Computed properties of AgBiSb2Te4 (I4/mmm)

This crystal was modelled from AgSb3Te4 (I4/mmm) by replacing 33.3% of the Sb by Bi in an ordered pattern.

Structure relaxed by r2SCAN in our DFT code. Relaxed separately: the hybrid HSE06 (our DFT code), PBEsol (our DFT code) and the machine-learned potential MACE-MPA-0.

Computing times, on virtual CPUs of a shared Intel Xeon server
Method | k-points | One run
r2SCAN (our DFT code) | 8×8×8 | 3 min on 1 CPU
r2SCAN (VASP) | 8×8×8 | not given
PBEsol (our DFT code) | 8×8×8 | 1.9 min on 1 CPU
OFR2 (VASP) | 8×8×8 | not given
r2SCAN+D3(BJ)-ATM (our DFT code) | 8×8×8 | 1.7 min on 1 CPU
HISS (our DFT code) | 7×7×7 | 55 s on 16 CPUs
HSE06 (our DFT code) | 7×7×7 | 53 s on 16 CPUs
MACE-MPA-0 | n/a | under 1 s on 1 CPU
One run is the wall time to compute the 8-atom cell from scratch, at fixed geometry with those k-points, plus any analysis of its bands, orbitals and charges, which differs between methods.

A machine-learned potential finds that this structure, once disturbed, distorts and gains at least 10 meV per atom. HSE06 tends to make a metal's bands too wide and its moments too large, so a GGA is often nearer to measurement. The density of states is a broadened average over interpolated bands, and can be 20% or more from the value at the Fermi level itself.

Property | r2SCAN | HSE06 | PBEsol | MACE-MPA-0
Formation energy (eV/atom) | −0.044 | −0.055 | −0.045 | −0.088
Volume per atom (Å³) | 30.50 | 30.13 | 29.32 | 31.19
Bulk modulus (GPa) | n/a | n/a | n/a | 42
Density of states within 0.4 eV of E_F (states/eV per atom) | 0.46 | 0.39 | 0.48 | n/a

It has no band gap in r2SCAN, and the states at the Fermi level are mainly Sb p and Te p. It has none in HISS or HSE06 either.

At 0 K, PBEsol finds no imaginary vibration at the zone centre, though MACE-MPA-0 finds a vibration that is very soft or unstable.

The crystal is tetragonal (I4/mmm). Its primitive cell in JSON:
{"lattice_angstrom": [[-3.1466, 3.1466, 6.1618], [3.1466, -3.1466, 6.1618], [3.1466, 3.1466, -6.1618]], "species": ["Ag", "Bi", "Sb", "Sb", "Te", "Te", "Te", "Te"], "fractional": [[0.0, 0.0, 0.0], [0.5, 0.5, 0.0], [0.75, 0.25, 0.5], [0.25, 0.75, 0.5], [0.5, 0.0, 0.5], [0.0, 0.5, 0.5], [0.2437, 0.2437, 0.0], [0.7563, 0.7563, 0.0]]}